Computed properties of Na3InCl6 (R-3)

This crystal was derived from Na3LuCl6 (R-3) by replacing Lu by In.

How was it computed?
Structure relaxed by PBEsol in the program GPAW. Also run on that structure: the hybrid HSE06 (VASP). Relaxed separately: the machine-learned potential PET-OMAD-S+D3(BJ).

Computing times, on virtual CPUs of a shared Intel Xeon server
Method | k-points | One run
PBEsol (GPAW) | 5×5×5 | 2.7 min on 2 CPUs
r2SCAN (GPAW) | 5×5×5 | 5.4 min on 8 CPUs
TASK (VASP) | 5×5×5 | not given
DD-RSH-CAM (VASP) | 3×3×3 | not given
HSE06 (VASP) | 3×3×3 | not given
HSE06+BSE (VASP) | 4×4×4 | not given
PET-OMAD-S+D3(BJ) | n/a | under 1 s on 1 CPU
One run is the wall time to compute the 10-atom cell from scratch, at fixed geometry with those k-points, plus any analysis of its bands, orbitals and charges, which differs between methods. One run of DD-RSH-CAM (VASP) leaves out the run for its permittivity. The time of a method with +BSE in its name includes its semilocal bands and screening, but not the run whose gap it borrows.

Where are the atoms?
The crystal is trigonal (R-3). Its primitive cell in extended XYZ format, in Å:
10
Lattice="3.5037 2.0229 5.8831 -3.5037 2.0229 5.8831 0 -4.0458 5.8831" pbc="T T T"
Na 0 0 0
Na 0 0 12.429
Na 0 0 5.221
Cl 2.026 0.163 7.334
Cl -2.026 -0.163 10.315
Cl -0.872 -1.836 7.334
Cl 0.872 1.836 10.315
Cl -1.154 1.674 7.334
Cl 1.154 -1.674 10.315
In 0 0 8.825

What is known of its stability?
At 0 K, PBEsol finds no imaginary vibration at the zone centre.

What does the calculation predict?
Property | Method and value
Band gap (eV) | PBEsol gives 3.67, HSE06 gives 5.23
Formation energy (eV/atom) | PBEsol gives −1.585, PET-OMAD-S+D3(BJ) gives −1.644
Volume per atom (Å³) | PBEsol gives 25.02, PET-OMAD-S+D3(BJ) gives 24.03
Bulk modulus (GPa) | PBEsol gives 23, PET-OMAD-S+D3(BJ) gives 26
Harmonic-mean electron mass (m_e) | PBEsol gives 0.606
Shear modulus (GPa) | PBEsol gives 10, PET-OMAD-S+D3(BJ) gives 11

In PBEsol the gap is nearly direct; the valence edge is mainly Cl p; the conduction edge is mainly In s and Cl p. TASK in the program VASP disagrees on the harmonic-mean electron mass, giving 1.551 m_e. The hybrid DD-RSH-CAM in the program VASP disagrees on the band gap, giving 7.23 eV. Excitons were added by the Bethe-Salpeter equation (HSE06+BSE, in VASP), on PBEsol bands moved rigidly to the gap of HSE06. In tests, such excitons' binding energies lay up to 35% above those of published calculations. The ions are held still. In a polar crystal their screening weakens the real binding, at times severalfold if it is well under 1 eV. The equation's k-mesh and limited bands can put its refractive index 5% off, or 10% near the absorption edge. HSE06's gap is often 1 to 3 eV too narrow in a wide-gap crystal, and about 1 eV in a thin film, which puts the excitons too low by as much, and an index up to 15% too high. In HSE06+BSE, the lowest direct exciton's binding energy is 1.46 eV, the lowest bright exciton's energy is 4.11 eV and the mean refractive index at 589 nm is 1.83. The binding energy counts from the smallest direct gap, and that exciton is dark or weak.